Relaxed structures: Pd2Au8Al

Films of Pd2Au8Al with (100) faces were cut to different thicknesses. Each has the bulk's composition, and bare surfaces. Indices refer to the conventional cell of the ordered crystal (C2/m). The in-plane lattice was held at the bulk's, and all atoms relaxed.

Pd2Au8Al (C2/m), relaxed in PBEsol:
{"group": "C2/m", "cell": {"a": 14.375, "b": 4.077, "c": 6.368, "beta": 106.35}, "sites": [["Al", "2a", 0, 0, 0], ["Au", "4i", 0.0453, 0.5, 0.7311], ["Au", "4i", 0.0923, 0, 0.4443], ["Au", "4i", 0.1372, 0.5, 0.1828], ["Au", "4i", 0.1795, 0, 0.9099], ["Pd", "4i", 0.2255, 0.5, 0.635]]}

The (100) surface of Pd2Au8Al (C2/m), 6.9 Å film, relaxed in r2SCAN:
11
Lattice="4.1269 0 0 0 6.4178 0 0 0 19.2336" pbc="T T F"
Pd 0 5.308 6.834
Au 2.063 0.651 7.275
Au 0 2.48 7.467
Au 2.063 4.193 8.142
Au 0 0.197 9.201
Al 2.063 2.031 9.617
Au 0 3.865 10.032
Au 2.063 6.287 11.091
Au 0 1.582 11.767
Au 2.063 3.412 11.958
Pd 0 5.172 12.4

The (100) surface of Pd2Au8Al (C2/m), 6.9 Å film, relaxed in PBEsol:
11
Lattice="4.0766 0 0 0 6.3682 0 0 0 19.2336" pbc="T T F"
Pd 0 5.258 6.786
Au 2.038 0.675 7.248
Au 0 2.513 7.565
Au 2.038 4.264 8.221
Au 0 0.157 9.137
Al 2.038 2.015 9.617
Au 0 3.874 10.097
Au 2.038 6.135 11.013
Au 0 1.518 11.669
Au 2.038 3.356 11.986
Pd 0 5.141 12.447

The (100) surface of Pd2Au8Al (C2/m), 13.8 Å film, relaxed in r2SCAN:
22
Lattice="4.1269 0 0 0 6.4178 0 0 0 26.1448" pbc="T T F"
Pd 0 5.178 6.754
Au 2.063 0.595 7.177
Au 0 2.453 7.46
Au 2.063 4.17 8.243
Au 0 0.119 9.055
Al 2.063 1.935 9.612
Au 0 3.877 10.158
Au 2.063 5.941 10.906
Au 0 1.403 11.529
Au 2.063 3.331 12.067
Pd 0 5.257 12.701
Pd 2.063 0.836 13.444
Au 0 2.763 14.078
Au 2.063 4.691 14.615
Au 0 0.153 15.239
Au 2.063 2.216 15.986
Al 0 4.158 16.533
Au 2.063 5.975 17.09
Au 0 1.923 17.902
Au 2.063 3.64 18.685
Au 0 5.498 18.967
Pd 2.063 0.916 19.391

The (100) surface of Pd2Au8Al (C2/m), 13.8 Å film, relaxed in PBEsol:
22
Lattice="4.0766 0 0 0 6.3682 0 0 0 26.1448" pbc="T T F"
Pd 0 5.17 6.758
Au 2.038 0.635 7.198
Au 0 2.493 7.56
Au 2.038 4.246 8.296
Au 0 0.115 9.064
Al 2.038 1.959 9.602
Au 0 3.872 10.205
Au 2.038 5.892 10.914
Au 0 1.396 11.522
Au 2.038 3.31 12.094
Pd 0 5.233 12.719
Pd 2.038 0.813 13.425
Au 0 2.737 14.051
Au 2.038 4.65 14.623
Au 0 0.155 15.231
Au 2.038 2.174 15.94
Al 0 4.087 16.543
Au 2.038 5.931 17.081
Au 0 1.8 17.849
Au 2.038 3.554 18.585
Au 0 5.412 18.947
Pd 2.038 0.876 19.387

The (100) surface of Pd2Au8Al (C2/m), 20.7 Å film, relaxed in r2SCAN:
33
Lattice="4.1269 0 0 0 6.4178 0 0 0 33.056" pbc="T T F"
Pd 0 5.233 6.747
Au 2.063 0.649 7.177
Au 0 2.513 7.47
Au 2.063 4.229 8.246
Au 0 0.162 9.051
Al 2.063 1.977 9.591
Au 0 3.918 10.167
Au 2.063 5.954 10.894
Au 0 1.418 11.518
Au 2.063 3.332 12.042
Pd 0 5.273 12.712
Pd 2.063 0.819 13.425
Au 0 2.751 14.045
Au 2.063 4.676 14.595
Au 0 0.11 15.249
Au 2.063 2.179 15.918
Al 0 4.062 16.528
Au 2.063 5.945 17.138
Au 0 1.597 17.807
Au 2.063 3.448 18.461
Au 0 5.374 19.011
Pd 2.063 0.888 19.631
Pd 0 2.851 20.344
Au 2.063 4.792 21.014
Au 0 0.289 21.538
Au 2.063 2.171 22.162
Au 0 4.207 22.889
Al 2.063 6.147 23.465
Au 0 1.545 24.005
Au 2.063 3.895 24.81
Au 0 5.612 25.586
Au 2.063 1.058 25.879
Pd 0 2.891 26.309

The (100) surface of Pd2Au8Al (C2/m), 20.7 Å film, relaxed in PBEsol:
33
Lattice="4.0766 0 0 0 6.3682 0 0 0 33.056" pbc="T T F"
Pd 0 5.209 6.771
Au 2.038 0.672 7.217
Au 0 2.534 7.578
Au 2.038 4.285 8.316
Au 0 0.148 9.079
Al 2.038 1.991 9.61
Au 0 3.901 10.227
Au 2.038 5.902 10.922
Au 0 1.407 11.531
Au 2.038 3.31 12.091
Pd 0 5.244 12.744
Pd 2.038 0.802 13.429
Au 0 2.73 14.043
Au 2.038 4.642 14.625
Au 0 0.125 15.255
Au 2.038 2.147 15.909
Al 0 4.031 16.528
Au 2.038 5.915 17.147
Au 0 1.568 17.801
Au 2.038 3.42 18.431
Au 0 5.332 19.013
Pd 2.038 0.891 19.627
Pd 0 2.818 20.312
Au 2.038 4.752 20.965
Au 0 0.287 21.525
Au 2.038 2.16 22.134
Au 0 4.161 22.829
Al 2.038 6.071 23.446
Au 0 1.545 23.977
Au 2.038 3.776 24.74
Au 0 5.527 25.478
Au 2.038 1.021 25.839
Pd 0 2.853 26.285
